SrAuGe2 (Cmcm)

The starting structure is a calculated one from the Alexandria database (agm002214297).

VASP relaxed the cell in r2SCAN, with PBE PAW potentials (Ge_d, Sr_sv, Au), a 500 eV cutoff, Gaussian smearing of 0.1 eV. A copy was also relaxed with PBEsol (VASP) and the machine-learned potential PET-MAD-S 1.6.

Computing times, on virtual CPUs of a shared Intel Xeon server
Method | k-points | One run
r2SCAN (VASP) | 9×9×9 | not given
r2SCAN (GPAW) | 9×9×9 | 10 min on 8 CPUs
PBEsol (VASP) | 9×9×9 | not given
TASK (VASP) | 9×9×9 | not given
PET-MAD-S 1.6 | n/a | under 1 s on 1 CPU
One run is the wall time to compute the 8-atom cell from scratch, at fixed geometry with those k-points, plus any analysis of its bands, orbitals and charges, which differs between methods.

The density of states is a broadened average over interpolated bands, and can be 20% or more from the value at the Fermi level itself.

The crystal is orthorhombic (Cmcm). Its primitive cell in fractional coordinates:
a, b, c = 4.333, 4.585, 9.527 Å; α, β, γ = 76.08°, 90°, 90°
Ge 0.75 0.5352 0.9295
Ge 0.25 0.4648 0.0705
Ge 0.75 0.2475 0.505
Ge 0.25 0.7525 0.495
Sr 0.75 0.8946 0.2108
Sr 0.25 0.1054 0.7892
Au 0.75 0.6722 0.6557
Au 0.25 0.3278 0.3443

At 0 K, PET-MAD-S 1.6 finds no imaginary vibration in a supercell of 64 atoms.

Property | Method and value
Formation energy (eV/atom) | r2SCAN gives −0.548, PBEsol gives −0.553, PET-MAD-S 1.6 gives −0.547
Volume per atom (Å³) | r2SCAN gives 22.97, PBEsol gives 22.46, PET-MAD-S 1.6 gives 22.87
Bulk modulus (GPa) | PET-MAD-S 1.6 gives 67
Density of states at E_F (states/eV per atom) | r2SCAN gives 0.37, PBEsol gives 0.38

It has no band gap in r2SCAN.